Trigonal InCrO3 from first principles

The starting structure is that of Cr2O3 (R-3c), with 1/2 of the Cr replaced by In in one ordered arrangement.

How was it computed?
The geometry is from PBE (Quantum ESPRESSO, 50 Ry cutoff) under symmetry constraints. Single-point runs followed with the hybrid HSE06 (VASP). Values from the machine-learned potential MACE-MPA-0 follow a separate relaxation.

Computing times, on virtual CPUs of a shared server
Method | k-points | One run
PBE (Quantum ESPRESSO) | 6×6×6 | 1.9 min on 8 CPUs
r2SCAN+rVV10 (VASP) | 6×6×6 | not given
HSE06 (VASP) | 3×3×3 | not given
MACE-MPA-0 | n/a | under 1 s on 1 CPU
One run is the wall time to compute the 10-atom cell from scratch, at fixed geometry with those k-points, plus any analysis of its bands, orbitals and charges, which differs between methods.

The HSE06 k-mesh misses a band edge, which was reached by a step of 0.10 eV along the PBE bands. Bulk InCrO3 was computed with parallel spins. At its relaxed geometry under PBE, one antiparallel start ends about 20 meV per magnetic atom higher, and no other order was tried.

Where are the atoms?
data_InCrO3
_symmetry_space_group_name_H-M 'R3c'
_symmetry_Int_Tables_number 161
_cell_length_a 5.306
_cell_length_b 5.306
_cell_length_c 13.854
_cell_angle_alpha 90
_cell_angle_beta 90
_cell_angle_gamma 120
loop_
_atom_site_label
_atom_site_fract_x
_atom_site_fract_y
_atom_site_fract_z
O1 0.0395 0.3157 0.2452
Cr1 0 0 0.1497
In1 0 0 0.3647

What is known of its stability?
At 0 K, MACE-MPA-0 finds no imaginary vibration in a supercell of 80 atoms.

What does the calculation predict?
Property | PBE | HSE06 | MACE-MPA-0
Band gap (eV) | 0.85 | 3.42 | n/a
Formation energy (eV/atom) | −1.709 | n/a | n/a
Spin moment per atom (μB) | 0.60 | 0.60 | n/a
Volume per atom (Å³) | 11.26 | n/a | 11.52

In PBE the valence edge is mainly Cr d; the conduction edge is mainly In s, O s and O p.

What has been measured?
A sample of this composition has been made, with a cell that fits Pnma (Ding et al., 2018).